Computed properties of ZrMoWN3 (Imm2)

ZrMoWN3 was derived from ZrMoCrN3 (Imm2; itself made from Zr2CrN3 by substitution) by replacing Cr by W.

The geometry is from PBEsol (our DFT code, 420 eV cutoff) under symmetry constraints. Single-point runs followed with the hybrid HSE06 (our DFT code). Values from the machine-learned potential PET-OMat-S and N12 (VASP) follow a separate relaxation.

Computing times, on virtual CPUs of a shared Intel Xeon server
Method | k-points | One run
PBEsol (our DFT code) | 12×12×12 | 1.8 min on 1 CPU
N12 (VASP) | 12×12×12 | not given
r2SCAN (our DFT code) | 12×12×12 | 2.8 min on 2 CPUs
HSE06 (our DFT code) | 10×10×10 | 6.7 min on 8 CPUs
PET-OMat-S | n/a | under 1 s on 1 CPU
PBEsol+DMFT (w2dynamics) | 12×12×12 | not given
One run is the wall time to compute the 6-atom cell from scratch, at fixed geometry with those k-points, plus any analysis of its bands, orbitals and charges, which differs between methods. DMFT's k-points and times are for primitive cells, which can have fewer atoms, and one run covers its bands and all the iterations of its loop.

A machine-learned potential finds that this structure, once disturbed, distorts and gains at least 180 meV per atom. HSE06 tends to make a metal's bands too wide and its moments too large, so a GGA is often nearer to measurement. N12 is a nonseparable gradient functional of the Minnesota family, fitted to molecules and solids. The density of states is a broadened average over interpolated bands, and can be 20% or more from the value at the Fermi level itself.

Property | PBEsol | HSE06 | PET-OMat-S | N12
Formation energy (eV/atom) | −0.628 | n/a | −0.536 | −0.417
Volume per atom (Å³) | 11.05 | n/a | 11.46 | 10.99
Density of states at E_F (states/eV per atom) | 0.49 | 0.35 | n/a | 0.51

It has no band gap in PBEsol, and the states at the Fermi level are mainly Mo d and W d. It has none in HSE06 either. Dynamical mean-field theory (PBEsol+DMFT in w2dynamics; U = 3.7 eV and J = 0.53 eV on Mo d; a static U of 6 eV on N p) describes the paramagnet at 600 K. Such results depend on U and J, and some true Mott insulators stay metals. The paramagnet is a Fermi liquid. It has a mass enhancement of 1.1 and no large unscreened d moment.

At 0 K, PET-OMat-S finds it unstable, with imaginary vibration at the zone centre (down to 307i cm⁻¹).

The crystal is orthorhombic (Imm2). Its primitive cell in JSON:
{"lattice_angstrom": [[-2.8785, 0.0, 0.0], [0.0, 3.9251, 0.0], [1.4392, -1.9626, -5.8676]], "species": ["N", "N", "N", "W", "Zr", "Mo"], "fractional": [[0.0088, 0.5088, 0.0176], [0.1689, 0.1689, 0.3379], [0.8249, 0.8249, 0.6499], [0.002, 0.002, 0.004], [0.3436, 0.3436, 0.6872], [0.6518, 0.6518, 0.3035]]}